Relaxed structures: Pb3SnS4

One point defect at a time was put into Pb3SnS4: S vacancy (site 3 of 4); S vacancy (site 4 of 4); Sn interstitial. The perfect cell has 32 atoms. Its lattice was held, and the atoms relaxed.

Pb3SnS4 (Pm), relaxed in rVV10:
{"group": "Pm", "cell": {"a": 6.013, "b": 4.241, "c": 8.486, "beta": 90.06}, "sites": [["Pb", "1a", 0.2448, 0, 0.8751], ["Pb", "1a", 0.2454, 0, 0.3762], ["Pb", "1b", 0.7433, 0.5, 0.127], ["S", "1a", 0.7495, 0, 0.3771], ["S", "1a", 0.7497, 0, 0.8676], ["S", "1b", 0.2539, 0.5, 0.1249], ["S", "1b", 0.2772, 0.5, 0.6251], ["Sn", "1b", 0.7362, 0.5, 0.6271]]}

Pb3SnS4 (Pm), relaxed in r2SCAN+rVV10:
{"group": "Pm", "cell": {"a": 5.948, "b": 4.172, "c": 8.371, "beta": 90.73}, "sites": [["Pb", "1a", 0.7514, 0, 0.8779], ["Pb", "1a", 0.7519, 0, 0.3796], ["Pb", "1b", 0.2599, 0.5, 0.1306], ["S", "1a", 0.2568, 0, 0.8578], ["S", "1a", 0.2682, 0, 0.3669], ["S", "1b", 0.7035, 0.5, 0.6287], ["S", "1b", 0.7468, 0.5, 0.1279], ["Sn", "1b", 0.2614, 0.5, 0.6306]]}

A neutral S vacancy (site 3 of 4) in Pb3SnS4 (Pm), 32-atom cell, relaxed in rVV10:
31
Lattice="7.291 0 -7.4093 5.9346 -8.4811 0.9678 -5.9346 -8.4811 -0.9678" pbc="T T T"
Pb 2.697 -10.583 -7.054
Pb 2.698 -6.361 -7.049
S 5.615 -14.842 -6.617
S 5.621 -6.361 -6.621
S 5.637 -10.509 -6.524
S 5.637 -2.213 -6.524
Pb 8.632 -10.62 -6.086
Pb 8.604 -6.361 -6.053
Pb -0.613 -8.494 -5.463
S 2.354 -12.644 -4.984
S 2.353 -8.542 -4.989
S 2.353 -4.179 -4.989
Pb 5.322 -12.709 -4.495
Pb 5.301 -8.488 -4.495
Pb 5.301 -4.234 -4.495
S 8.288 -8.559 -4.016
S -1.137 -10.618 -3.413
S -1.234 -6.361 -3.433
Sn 2.073 -10.619 -2.92
Sn 2.073 -2.102 -2.92
Sn 2.011 -14.842 -2.799
Sn 2.257 -6.361 -2.68
S 4.797 -10.585 -2.446
S -4.255 -8.422 -1.841
Pb -1.33 -12.904 -1.41
Pb -1.306 -8.482 -1.299
Pb -1.306 -4.24 -1.299
S 1.679 -12.781 -0.873
S 1.694 -8.387 -0.873
S 1.694 -4.334 -0.873
Pb 4.604 -8.298 -0.442

A neutral S vacancy (site 3 of 4) in Pb3SnS4 (Pm), 32-atom cell, relaxed in r2SCAN+rVV10:
31
Lattice="7.2725 0 -7.3376 5.8769 -8.3447 0.9165 -5.8769 -8.3447 -0.9165" pbc="T T T"
Pb 2.732 -10.406 -6.975
Pb 2.742 -6.259 -6.978
S 5.61 -6.259 -6.57
S 5.588 -14.603 -6.516
S 5.629 -10.279 -6.376
S 5.629 -2.238 -6.376
Pb 8.609 -10.456 -6.058
Pb 8.566 -6.259 -6.003
Pb -0.589 -8.376 -5.357
S 2.446 -12.377 -4.942
S 2.437 -8.467 -4.948
S 2.437 -4.05 -4.948
Pb 5.284 -8.331 -4.454
Pb 5.284 -4.186 -4.454
Pb 5.288 -12.486 -4.441
S 8.323 -8.485 -4.025
S -1.228 -10.467 -3.37
S -1.316 -6.259 -3.383
Sn 2.087 -10.434 -2.988
Sn 2.087 -2.083 -2.988
Sn 1.963 -14.603 -2.729
S 4.648 -10.395 -2.454
Sn 2.313 -6.259 -2.544
S -4.151 -8.214 -1.786
Pb -1.368 -12.764 -1.376
Pb -1.323 -8.347 -1.29
Pb -1.323 -4.17 -1.29
S 1.726 -12.648 -0.87
S 1.72 -8.198 -0.843
S 1.72 -4.319 -0.843
Pb 4.508 -8.097 -0.46

A neutral S vacancy (site 4 of 4) in Pb3SnS4 (Pm), 32-atom cell, relaxed in rVV10:
31
Lattice="7.291 0 -7.4093 5.9346 -8.4811 0.9678 -5.9346 -8.4811 -0.9678" pbc="T T T"
Pb 2.725 -10.564 -7.073
Pb 2.725 -6.398 -7.073
S 5.626 -14.846 -6.601
S 5.645 -10.576 -6.62
S 5.645 -6.387 -6.62
S 5.626 -2.116 -6.601
Pb 8.718 -10.347 -6.226
Pb 8.718 -6.615 -6.226
Pb -0.586 -8.481 -5.406
S 2.364 -8.481 -5.049
S 2.278 -12.56 -4.812
S 2.278 -4.403 -4.812
Pb 5.307 -12.708 -4.498
Pb 5.319 -8.481 -4.457
Pb 5.307 -4.254 -4.498
S 8.304 -8.481 -4.089
S -1.168 -10.632 -3.433
S -1.168 -6.33 -3.433
Sn 2.054 -14.795 -2.855
Sn 2.071 -10.668 -2.869
Sn 2.071 -6.294 -2.869
Sn 2.054 -2.167 -2.855
S 4.768 -10.604 -2.429
S 4.768 -6.358 -2.429
S -4.125 -8.481 -1.789
Pb -1.265 -12.714 -1.258
Pb -1.299 -8.481 -1.285
Pb -1.265 -4.248 -1.258
S 1.683 -12.737 -0.932
S 1.683 -4.225 -0.932
Pb 4.397 -8.481 -0.263

A neutral S vacancy (site 4 of 4) in Pb3SnS4 (Pm), 32-atom cell, relaxed in r2SCAN+rVV10:
31
Lattice="7.2725 0 -7.3376 5.8769 -8.3447 0.9165 -5.8769 -8.3447 -0.9165" pbc="T T T"
Pb 2.801 -10.361 -6.977
Pb 2.801 -6.328 -6.977
S 5.642 -14.618 -6.51
S 5.645 -10.373 -6.525
S 5.645 -6.316 -6.525
S 5.642 -2.072 -6.51
Pb 8.778 -10.129 -6.211
Pb 8.778 -6.56 -6.211
Pb -0.534 -8.345 -5.286
S 2.51 -8.345 -5.017
S 2.216 -12.324 -4.702
S 2.216 -4.365 -4.702
Pb 5.259 -12.5 -4.452
Pb 5.259 -4.19 -4.452
Pb 5.318 -8.345 -4.396
S 8.417 -8.345 -4.162
S -1.252 -10.489 -3.393
S -1.252 -6.2 -3.393
Sn 2.024 -14.529 -2.845
Sn 2.037 -10.504 -2.815
Sn 2.037 -6.185 -2.815
Sn 2.024 -2.16 -2.845
S 4.616 -10.468 -2.409
S 4.616 -6.221 -2.409
S -3.97 -8.345 -1.696
Pb -1.256 -8.345 -1.256
Pb -1.25 -12.504 -1.225
Pb -1.25 -4.186 -1.225
S 1.678 -12.576 -1.009
S 1.678 -4.114 -1.009
Pb 4.327 -8.345 -0.246

A neutral Sn interstitial in Pb3SnS4 (Pm), 32-atom cell, relaxed in rVV10:
33
Lattice="7.291 0 -7.4093 5.9346 -8.4811 0.9678 -5.9346 -8.4811 -0.9678" pbc="T T T"
Pb 2.617 -6.383 -7.073
Pb 2.604 -10.577 -6.991
S 5.601 -14.828 -6.583
S 5.601 -10.615 -6.583
S 5.589 -6.348 -6.509
S 5.59 -2.134 -6.509
Pb 8.552 -10.58 -6.105
Pb 8.539 -6.384 -6.024
Pb -0.661 -8.404 -5.431
S 2.439 -4.241 -5.265
S 2.274 -8.402 -4.896
S 2.246 -12.72 -4.828
Pb 5.088 -12.722 -4.663
Pb 5.274 -8.558 -4.463
Pb 5.2 -4.24 -4.432
S 8.209 -8.562 -3.931
S -1.172 -10.513 -3.351
S -1.35 -6.44 -3.381
Sn 0.936 -4.24 -3.001
Sn 1.945 -14.755 -2.842
Sn 1.945 -10.688 -2.842
Sn 2.213 -6.836 -2.797
Sn 2.213 -1.644 -2.798
S 4.585 -10.522 -2.412
S 4.762 -6.449 -2.383
S -4.326 -8.557 -1.756
Pb -1.402 -12.722 -1.268
Pb -1.343 -8.404 -1.215
Pb -1.587 -4.241 -1.082
S 1.603 -12.723 -0.867
S 1.608 -8.404 -0.787
S 1.651 -4.24 -0.383
Pb 4.591 -8.558 -0.247
